Relaxed structures: SnO2

Superlattices of SnO2 and HfO2 were built with (001) interfaces. Each has n planes of Sn and then n of Hf, and n was varied. Each stands free: its atoms and lattice relaxed, so the two kinds of layer share one in-plane lattice. The two pure crystals are given unstrained, in the same structure.

HfSnO4 (Cmmm), 1 + 1 superlattice, relaxed in r2SCAN (VASP):
{"group": "Cmmm", "cell": {"a": 6.769, "b": 6.819, "c": 3.198}, "sites": [["Hf", "2a", 0, 0, 0], ["O", "4h", 0.1947, 0, 0.5], ["O", "4i", 0, 0.3052, 0], ["Sn", "2c", 0, 0.5, 0.5]]}

HfSnO4 (Cmmm), 1 + 1 superlattice, relaxed in PBEsol (VASP):
{"group": "Cmmm", "cell": {"a": 6.774, "b": 6.825, "c": 3.195}, "sites": [["Hf", "2a", 0, 0, 0], ["O", "4h", 0.194, 0, 0.5], ["O", "4i", 0, 0.3047, 0], ["Sn", "2c", 0, 0.5, 0.5]]}

HfSnO4 (P-421m), 2 + 2 superlattice, relaxed in r2SCAN (VASP):
{"group": "P-42_1m", "cell": {"a": 4.792, "c": 6.427}, "sites": [["Hf", "2c", 0, 0.5, 0.1243], ["O", "4e", 0.1945, 0.6945, 0.874], ["O", "4e", 0.1961, 0.6961, 0.3743], ["Sn", "2c", 0, 0.5, 0.6236]]}

HfSnO4 (P-421m), 2 + 2 superlattice, relaxed in PBEsol (VASP):
{"group": "P-42_1m", "cell": {"a": 4.793, "c": 6.43}, "sites": [["Hf", "2c", 0, 0.5, 0.1237], ["O", "4e", 0.1946, 0.6946, 0.8746], ["O", "4e", 0.1957, 0.6957, 0.3733], ["Sn", "2c", 0, 0.5, 0.6237]]}
